Computed properties of BaSr3Al2Nb2O12 (I4mm)

BaSr3Al2Nb2O12 was derived from Sr2ScNbO6 (P4/mmm; itself made from SrTiO3 by substitution) by replacing Sc by Al, then replacing 25% of the Sr by Ba in an ordered pattern.

r2SCAN: meta-GGA DFT (our DFT code), gave the structure
HSE06@PBE: hybrid DFT (GPAW), at the r2SCAN geometry
PBEsol: plane-wave DFT (our DFT code), relaxed for itself
SevenNet-l3i5: machine-learned potential, relaxed for itself

Computing times, on virtual CPUs of a shared Intel Xeon (Granite Rapids) server
Method | k-points | One run
r2SCAN (our DFT code) | 4×4×4 | 54 s on 1 CPU
r2SCAN (VASP) | 4×4×4 | not given
PBEsol (our DFT code) | 4×4×4 | 42 s on 1 CPU
rSCAN (VASP) | 4×4×4 | not given
HSE06@PBE (GPAW) | 2×2×2 | not given
SevenNet-l3i5 | n/a | 1.7 s on 1 CPU
One run is the wall time to compute the 20-atom cell from scratch, at fixed geometry with those k-points, plus any analysis of its bands, orbitals and charges, which differs between methods.

A machine-learned potential finds that this structure, once disturbed, distorts and gains at least 8 meV per atom.

Property | r2SCAN | HSE06@PBE | PBEsol | SevenNet-l3i5
Band gap (eV) | 0.82 | 2.51 | 0.51 | n/a
Formation energy (eV/atom) | −3.218 | n/a | −3.035 | −2.876
Volume per atom (Å³) | 12.25 | n/a | 12.13 | 12.72

In r2SCAN the gap is direct in this ordered cell; the valence edge is mainly O p; the conduction edge is mainly Nb d.

At 0 K, PBEsol finds it unstable, with imaginary vibration at the zone centre (down to 130i cm⁻¹).

Tetragonal, I4mm (No. 107), with a = 5.590 Å, c = 15.681 Å
O 8c (0.247, 0.247, 0.0024), 4b (0, 1/2, 0.3748), 8c (0.251, 0.251, 0.2483), 4b (0, 1/2, 0.1249)
Al 4b (0, 1/2, 0.0014)
Ba 2a (0, 0, 0.3863)
Sr 2a (0, 0, 0.8930), 2a (0, 0, 0.1093), 2a (0, 0, 0.6089)
Nb 4b (0, 1/2, 0.2488)

Nb has 6 O at 1.94 to 1.98 Å; Al has 6 O at 1.94 to 1.98 Å.